Relaxed structures: Ni7Ge2Si2

Hydrostatic pressure was applied to Ni7Ge2Si2. The atoms and the lattice relaxed at each pressure.

Ni7Ge2Si2 (P3m1), unstable to distortion according to a learned potential, relaxed in PBEsol (VASP):
{"group": "P3m1", "cell": {"a": 3.885, "c": 9.789}, "sites": [["Ge", "1a", 0, 0, 0.2375], ["Ge", "1c", "2/3", "1/3", 0.4963], ["Ni", "1a", 0, 0, 0.51], ["Ni", "1b", "1/3", "2/3", 0.1172], ["Ni", "1b", "1/3", "2/3", 0.3738], ["Ni", "1b", "1/3", "2/3", 0.632], ["Ni", "1b", "1/3", "2/3", 0.8791], ["Ni", "1c", "2/3", "1/3", 0.238], ["Ni", "1c", "2/3", "1/3", 0.7609], ["Si", "1a", 0, 0, 0.7574], ["Si", "1c", "2/3", "1/3", 0.9978]]}

Ni7Ge2Si2 (P3m1), at 2 GPa, relaxed in PBEsol (VASP):
{"group": "P3m1", "cell": {"a": 3.874, "c": 9.746}, "sites": [["Ge", "1a", 0, 0, 0.2369], ["Ge", "1c", "2/3", "1/3", 0.4964], ["Ni", "1a", 0, 0, 0.5099], ["Ni", "1b", "1/3", "2/3", 0.1172], ["Ni", "1b", "1/3", "2/3", 0.3737], ["Ni", "1b", "1/3", "2/3", 0.6319], ["Ni", "1b", "1/3", "2/3", 0.879], ["Ni", "1c", "2/3", "1/3", 0.2385], ["Ni", "1c", "2/3", "1/3", 0.7604], ["Si", "1a", 0, 0, 0.7583], ["Si", "1c", "2/3", "1/3", 0.9978]]}

Ni7Ge2Si2 (P3m1), at 4 GPa, relaxed in PBEsol (VASP):
{"group": "P3m1", "cell": {"a": 3.863, "c": 9.706}, "sites": [["Ge", "1a", 0, 0, 0.2362], ["Ge", "1c", "2/3", "1/3", 0.4966], ["Ni", "1a", 0, 0, 0.5098], ["Ni", "1b", "1/3", "2/3", 0.1172], ["Ni", "1b", "1/3", "2/3", 0.3737], ["Ni", "1b", "1/3", "2/3", 0.6317], ["Ni", "1b", "1/3", "2/3", 0.879], ["Ni", "1c", "2/3", "1/3", 0.239], ["Ni", "1c", "2/3", "1/3", 0.7599], ["Si", "1a", 0, 0, 0.7591], ["Si", "1c", "2/3", "1/3", 0.9978]]}

Ni7Ge2Si2 (P3m1), at 6 GPa, relaxed in PBEsol (VASP):
{"group": "P3m1", "cell": {"a": 3.852, "c": 9.668}, "sites": [["Ge", "1a", 0, 0, 0.2356], ["Ge", "1c", "2/3", "1/3", 0.4967], ["Ni", "1a", 0, 0, 0.5096], ["Ni", "1b", "1/3", "2/3", 0.1173], ["Ni", "1b", "1/3", "2/3", 0.3737], ["Ni", "1b", "1/3", "2/3", 0.6315], ["Ni", "1b", "1/3", "2/3", 0.879], ["Ni", "1c", "2/3", "1/3", 0.2394], ["Ni", "1c", "2/3", "1/3", 0.7594], ["Si", "1a", 0, 0, 0.7599], ["Si", "1c", "2/3", "1/3", 0.9978]]}

Ni7Ge2Si2 (P3m1), at 8 GPa, relaxed in PBEsol (VASP):
{"group": "P3m1", "cell": {"a": 3.842, "c": 9.632}, "sites": [["Ge", "1a", 0, 0, 0.235], ["Ge", "1c", "2/3", "1/3", 0.4968], ["Ni", "1a", 0, 0, 0.5095], ["Ni", "1b", "1/3", "2/3", 0.1173], ["Ni", "1b", "1/3", "2/3", 0.3737], ["Ni", "1b", "1/3", "2/3", 0.6314], ["Ni", "1b", "1/3", "2/3", 0.879], ["Ni", "1c", "2/3", "1/3", 0.2398], ["Ni", "1c", "2/3", "1/3", 0.7591], ["Si", "1a", 0, 0, 0.7607], ["Si", "1c", "2/3", "1/3", 0.9978]]}

Ni7Ge2Si2 (P3m1), at 8 GPa, relaxed in r2SCAN (VASP):
{"group": "P3m1", "cell": {"a": 3.846, "c": 9.675}, "sites": [["Ge", "1a", 0, 0, 0.2371], ["Ge", "1c", "2/3", "1/3", 0.4966], ["Ni", "1a", 0, 0, 0.51], ["Ni", "1b", "1/3", "2/3", 0.1168], ["Ni", "1b", "1/3", "2/3", 0.3736], ["Ni", "1b", "1/3", "2/3", 0.6319], ["Ni", "1b", "1/3", "2/3", 0.8792], ["Ni", "1c", "2/3", "1/3", 0.2384], ["Ni", "1c", "2/3", "1/3", 0.76], ["Si", "1a", 0, 0, 0.7587], ["Si", "1c", "2/3", "1/3", 0.9977]]}
